Relaxed structures: GeSiO4

One point defect at a time was put into GeSiO4: O vacancy (site 1 of 2); Si vacancy; F interstitial. The perfect cell has 24 atoms. Its lattice was held, and the atoms relaxed.

A neutral O vacancy (site 1 of 2) in GeSiO4 (C2221), 24-atom cell, relaxed in PBE (GPAW):
23
Lattice="0 7.1641 0 -7.1694 0 0 3.5847 3.5821 7.1102" pbc="T T T"
Si -2.314 3.477 0.128
O -6.601 5.955 0.501
O -4.686 7.722 1.17
O -1.333 3.97 1.325
Ge -3.339 1.688 1.549
Ge 0.022 4.981 1.866
O -2.122 7.614 2.06
O -5.942 3.781 2.338
O -3.893 2.309 3.151
O -0.546 5.842 3.296
Si -1.442 7.222 3.493
Si -4.934 3.478 3.607
O -4.076 4.86 3.884
O -0.386 8.419 3.897
O -2.459 7.003 4.786
O 1.469 3.055 5.019
Ge -3.656 5.804 5.302
Ge 0.004 9.276 5.379
O -1.308 3.246 5.725
O 2.018 6.605 5.853
O -3.127 4.899 6.719
O 0.165 8.203 6.809
Si -2.113 3.658 7.106

A neutral Si vacancy in GeSiO4 (C2221), 24-atom cell, spin-polarized, relaxed in PBE (GPAW):
{"group": "C2", "cell": {"a": 15.923, "b": 7.169, "c": 7.164, "beta": 116.74}, "sites": [["Ge", "4c", 0.1094, 0.777, 0.345], ["Ge", "4c", 0.1233, 0.234, 0.8086], ["O", "4c", 0.0071, 0.7905, 0.663], ["O", "4c", 0.0358, 0.3352, 0.8624], ["O", "4c", 0.072, 0.0524, 0.6138], ["O", "4c", 0.0902, 0.5943, 0.1598], ["O", "4c", 0.1473, 0.9743, 0.2523], ["O", "4c", 0.1705, 0.389, 0.6866], ["O", "4c", 0.2098, 0.7202, 0.5789], ["O", "4c", 0.2203, 0.1319, 0.021], ["Si", "2a", 0, 0.4678, 0], ["Si", "4c", 0.2463, 0.0471, 0.2543]]}

A neutral F interstitial in GeSiO4 (C2221), 24-atom cell, spin-polarized, relaxed in PBE (GPAW):
25
Lattice="0 7.1641 0 -7.1694 0 0 3.5847 3.5821 7.1102" pbc="T T T"
Si -2.258 3.701 0.032
O -6.857 5.944 0.218
O -3.24 2.42 0.339
O -4.948 7.506 1.086
O -1.392 3.992 1.403
Ge -3.608 1.316 1.668
Ge 0.016 5.026 1.697
O -5.763 3.981 2.105
O -2.181 7.522 2.085
O -4.162 2.11 3.163
O -0.331 5.948 3.154
Si -4.991 3.489 3.459
F -4.526 6.444 3.481
Si -1.317 7.226 3.462
O -0.34 8.509 3.798
O -3.717 4.53 3.871
O 1.277 3.38 4.818
O -2.19 6.916 4.816
Ge -3.668 5.976 5.113
Ge -0.045 9.436 5.271
O -1.462 3.285 5.554
O 2.282 7.03 5.852
O -3.294 4.935 6.542
O 0.363 8.579 6.764
Si -2.333 3.657 6.902
